Trigonal CsRb7O4 from first principles

CsRb7O4 was built from Cs2O (R-3m) by replacing 87.5% of the Cs by Rb in an ordered pattern.

GPAW relaxed the cell in PBEsol, with GPAW's PBE PAW data sets, plane waves to 800 eV, Gaussian smearing of 0.02 eV. That geometry also served for the hybrid HSE06 (VASP) and rVV10 (VASP).

Computing times, on virtual CPUs of a shared server
Method | k-points | One run
PBEsol (GPAW) | 4×4×4 | 3.5 min on 8 CPUs
rVV10 (VASP) | 4×4×4 | not given
HSE06 (VASP) | 2×2×2 | not given
One run is the wall time to compute the 12-atom cell from scratch, at fixed geometry with those k-points, plus any analysis of its bands, orbitals and charges, which differs between methods.

Band gap (eV): PBEsol gives 0.55, HSE06 gives 1.56, rVV10 gives 0.30
Formation energy (eV/atom): PBEsol gives −0.965
Volume per atom (Å³): PBEsol gives 30.57

In PBEsol the gap is direct in this ordered cell; the valence edge is mainly O p. Local-orbital LDA in the program CP2K has no result, as its relaxation didn't settle in 14 steps. r2SCAN in the program VASP has no result, as its relaxation didn't settle in 14 steps.

data_CsRb7O4
_symmetry_space_group_name_H-M 'R3m'
_symmetry_Int_Tables_number 160
_cell_length_a 8.373
_cell_length_b 8.373
_cell_length_c 18.125
_cell_angle_alpha 90
_cell_angle_beta 90
_cell_angle_gamma 120
loop_
_atom_site_label
_atom_site_fract_x
_atom_site_fract_y
_atom_site_fract_z
O1 0.3339 0.167 0.1683
O2 0 0 0.4979
Rb1 0.0021 0.5011 0.2379
Rb2 0 0 0.2388
Rb3 0.1661 0.3321 0.0965
Cs1 0 0 0.7552

Cs has 3 O at 2.81 Å; Rb has 3 O at 2.72 to 2.74 Å.